Relaxed structures: W4MoN5

Biaxial strain was applied to W4MoN5 in the (0001) plane. Positive strain is tensile. The atoms and the rest of the lattice relaxed, so that the only stress is the imposed one.

W4MoN5 (P-6m2), relaxed in LAK (VASP):
{"group": "P-6m2", "cell": {"a": 2.865, "c": 14.578}, "sites": [["Mo", "1b", 0, 0, 0.5], ["N", "1e", "2/3", "1/3", 0], ["N", "2i", "2/3", "1/3", 0.2001], ["N", "2i", "2/3", "1/3", 0.3933], ["W", "2g", 0, 0, 0.0996], ["W", "2g", 0, 0, 0.2995]]}

W4MoN5 (P-6m2), relaxed in PBE (CP2K):
{"group": "P-6m2", "cell": {"a": 2.863, "c": 14.484}, "sites": [["Mo", "1b", 0, 0, 0.5], ["N", "1e", "2/3", "1/3", 0], ["N", "2i", "2/3", "1/3", 0.2003], ["N", "2i", "2/3", "1/3", 0.3936], ["W", "2g", 0, 0, 0.0998], ["W", "2g", 0, 0, 0.2997]]}

W4MoN5 (P-6m2), -2% biaxial strain in the (0001) plane, relaxed in PBEsol (VASP):
{"group": "P-6m2", "cell": {"a": 2.789, "c": 14.554}, "sites": [["Mo", "1b", 0, 0, 0.5], ["N", "1e", "2/3", "1/3", 0], ["N", "2i", "2/3", "1/3", 0.2013], ["N", "2i", "2/3", "1/3", 0.3974], ["W", "2g", 0, 0, 0.1003], ["W", "2g", 0, 0, 0.3009]]}

W4MoN5 (P-6m2), -2% biaxial strain in the (0001) plane, relaxed in LAK (VASP):
{"group": "P-6m2", "cell": {"a": 2.808, "c": 14.785}, "sites": [["Mo", "1b", 0, 0, 0.5], ["N", "1e", "2/3", "1/3", 0], ["N", "2i", "2/3", "1/3", 0.2006], ["N", "2i", "2/3", "1/3", 0.3935], ["W", "2g", 0, 0, 0.0999], ["W", "2g", 0, 0, 0.2994]]}

W4MoN5 (P-6m2), -2% biaxial strain in the (0001) plane, relaxed in PBE (CP2K):
{"group": "P-6m2", "cell": {"a": 2.806, "c": 14.682}, "sites": [["Mo", "1b", 0, 0, 0.5], ["N", "1e", "2/3", "1/3", 0], ["N", "2i", "2/3", "1/3", 0.2007], ["N", "2i", "2/3", "1/3", 0.3938], ["W", "2g", 0, 0, 0.1], ["W", "2g", 0, 0, 0.2996]]}

W4MoN5 (P-6m2), -1% biaxial strain in the (0001) plane, relaxed in PBEsol (VASP):
{"group": "P-6m2", "cell": {"a": 2.817, "c": 14.462}, "sites": [["Mo", "1b", 0, 0, 0.5], ["N", "1e", "2/3", "1/3", 0], ["N", "2i", "2/3", "1/3", 0.2011], ["N", "2i", "2/3", "1/3", 0.3973], ["W", "2g", 0, 0, 0.1002], ["W", "2g", 0, 0, 0.3009]]}

W4MoN5 (P-6m2), -1% biaxial strain in the (0001) plane, relaxed in LAK (VASP):
{"group": "P-6m2", "cell": {"a": 2.836, "c": 14.685}, "sites": [["Mo", "1b", 0, 0, 0.5], ["N", "1e", "2/3", "1/3", 0], ["N", "2i", "2/3", "1/3", 0.2004], ["N", "2i", "2/3", "1/3", 0.3935], ["W", "2g", 0, 0, 0.0998], ["W", "2g", 0, 0, 0.2995]]}

W4MoN5 (P-6m2), -1% biaxial strain in the (0001) plane, relaxed in PBE (CP2K):
{"group": "P-6m2", "cell": {"a": 2.834, "c": 14.583}, "sites": [["Mo", "1b", 0, 0, 0.5], ["N", "1e", "2/3", "1/3", 0], ["N", "2i", "2/3", "1/3", 0.2005], ["N", "2i", "2/3", "1/3", 0.3937], ["W", "2g", 0, 0, 0.0999], ["W", "2g", 0, 0, 0.2997]]}

W4MoN5 (P-6m2), +1% biaxial strain in the (0001) plane, relaxed in PBEsol (VASP):
{"group": "P-6m2", "cell": {"a": 2.874, "c": 14.258}, "sites": [["Mo", "1b", 0, 0, 0.5], ["N", "1e", "2/3", "1/3", 0], ["N", "2i", "2/3", "1/3", 0.2008], ["N", "2i", "2/3", "1/3", 0.397], ["W", "2g", 0, 0, 0.1001], ["W", "2g", 0, 0, 0.3009]]}

W4MoN5 (P-6m2), +1% biaxial strain in the (0001) plane, relaxed in LAK (VASP):
{"group": "P-6m2", "cell": {"a": 2.894, "c": 14.482}, "sites": [["Mo", "1b", 0, 0, 0.5], ["N", "1e", "2/3", "1/3", 0], ["N", "2i", "2/3", "1/3", 0.1998], ["N", "2i", "2/3", "1/3", 0.393], ["W", "2g", 0, 0, 0.0995], ["W", "2g", 0, 0, 0.2994]]}

W4MoN5 (P-6m2), +1% biaxial strain in the (0001) plane, relaxed in PBE (CP2K):
{"group": "P-6m2", "cell": {"a": 2.892, "c": 14.385}, "sites": [["Mo", "1b", 0, 0, 0.5], ["N", "1e", "2/3", "1/3", 0], ["N", "2i", "2/3", "1/3", 0.2001], ["N", "2i", "2/3", "1/3", 0.3935], ["W", "2g", 0, 0, 0.0997], ["W", "2g", 0, 0, 0.2997]]}

W4MoN5 (P-6m2), +2% biaxial strain in the (0001) plane, relaxed in PBEsol (VASP):
{"group": "P-6m2", "cell": {"a": 2.902, "c": 14.175}, "sites": [["Mo", "1b", 0, 0, 0.5], ["N", "1e", "2/3", "1/3", 0], ["N", "2i", "2/3", "1/3", 0.2006], ["N", "2i", "2/3", "1/3", 0.397], ["W", "2g", 0, 0, 0.1001], ["W", "2g", 0, 0, 0.3009]]}

W4MoN5 (P-6m2), +2% biaxial strain in the (0001) plane, relaxed in LAK (VASP):
{"group": "P-6m2", "cell": {"a": 2.922, "c": 14.383}, "sites": [["Mo", "1b", 0, 0, 0.5], ["N", "1e", "2/3", "1/3", 0], ["N", "2i", "2/3", "1/3", 0.1993], ["N", "2i", "2/3", "1/3", 0.3927], ["W", "2g", 0, 0, 0.0994], ["W", "2g", 0, 0, 0.2993]]}

W4MoN5 (P-6m2), +2% biaxial strain in the (0001) plane, relaxed in PBE (CP2K):
{"group": "P-6m2", "cell": {"a": 2.92, "c": 14.297}, "sites": [["Mo", "1b", 0, 0, 0.5], ["N", "1e", "2/3", "1/3", 0], ["N", "2i", "2/3", "1/3", 0.1998], ["N", "2i", "2/3", "1/3", 0.3934], ["W", "2g", 0, 0, 0.0997], ["W", "2g", 0, 0, 0.2998]]}

W4MoN5 (P-6m2), +2% biaxial strain in the (0001) plane, other dimensions held, relaxed in PBEsol (VASP):
{"group": "P-6m2", "cell": {"a": 2.902, "c": 14.363}, "sites": [["Mo", "1b", 0, 0, 0.5], ["N", "1e", "2/3", "1/3", 0], ["N", "2i", "2/3", "1/3", 0.2007], ["N", "2i", "2/3", "1/3", 0.3963], ["W", "2g", 0, 0, 0.1001], ["W", "2g", 0, 0, 0.3008]]}

W4MoN5 (P-6m2), +2% biaxial strain in the (0001) plane, other dimensions held, relaxed in LAK (VASP):
{"group": "P-6m2", "cell": {"a": 2.922, "c": 14.579}, "sites": [["Mo", "1b", 0, 0, 0.5], ["N", "1e", "2/3", "1/3", 0], ["N", "2i", "2/3", "1/3", 0.1993], ["N", "2i", "2/3", "1/3", 0.3915], ["W", "2g", 0, 0, 0.0993], ["W", "2g", 0, 0, 0.2989]]}

W4MoN5 (P-6m2), +2% biaxial strain in the (0001) plane, other dimensions held, relaxed in PBE (CP2K):
{"group": "P-6m2", "cell": {"a": 2.92, "c": 14.484}, "sites": [["Mo", "1b", 0, 0, 0.5], ["N", "1e", "2/3", "1/3", 0], ["N", "2i", "2/3", "1/3", 0.1998], ["N", "2i", "2/3", "1/3", 0.3924], ["W", "2g", 0, 0, 0.0997], ["W", "2g", 0, 0, 0.2995]]}
